Relaxed structures: Sr2TiTaO6

One point defect at a time was put into Sr2TiTaO6: O vacancy (next to 2 Ti); Sr vacancy. The perfect cell has 30 atoms. Its lattice was held, and the atoms relaxed.

A neutral O vacancy (next to 2 Ti) in Sr2TiTaO6 (P4/mmm), 30-atom cell, relaxed in PBEsol (VASP):
{"group": "P2/m", "cell": {"a": 5.609, "b": 7.94, "c": 8.869, "beta": 108.43}, "sites": [["O", "1a", 0, 0, 0], ["O", "1b", 0, 0.5, 0], ["O", "1e", 0.5, 0.5, 0], ["O", "2k", 0, 0.2493, 0.5], ["O", "2m", 0.1772, 0, 0.3388], ["O", "2m", 0.3294, 0, 0.6741], ["O", "2n", 0.173, 0.5, 0.3356], ["O", "2n", 0.3308, 0.5, 0.6689], ["O", "4o", 0.3364, 0.2484, 0.1634], ["Sr", "2l", 0.5, 0.2322, 0.5], ["Sr", "4o", 0.1643, 0.2341, 0.8316], ["Ta", "1f", 0, 0.5, 0.5], ["Ta", "2n", 0.3341, 0.5, 0.1664], ["Ti", "1c", 0, 0, 0.5], ["Ti", "2m", 0.3314, 0, 0.1699]]}

A neutral Sr vacancy in Sr2TiTaO6 (P4/mmm), 30-atom cell, relaxed in PBEsol (VASP):
{"group": "Cmm2", "cell": {"a": 5.609, "b": 16.828, "c": 7.94}, "sites": [["O", "2a", 0, 0, 0.25], ["O", "2a", 0, 0, 0.7489], ["O", "4c", 0.25, 0.25, 0.5024], ["O", "4c", 0.25, 0.25, 0.9998], ["O", "4e", 0, 0.3278, 0.2507], ["O", "4e", 0, 0.3323, 0.7494], ["O", "8f", 0.2438, 0.0856, 0.5061], ["O", "8f", 0.2441, 0.0859, 0.992], ["Sr", "2b", 0, 0.5, 0.7834], ["Sr", "4e", 0, 0.1642, 0.2283], ["Sr", "4e", 0, 0.167, 0.7672], ["Ta", "2a", 0, 0, 0.4954], ["Ta", "4e", 0, 0.335, 0.4978], ["Ti", "2a", 0, 0, 0.0042], ["Ti", "4e", 0, 0.3356, 0.0023]]}
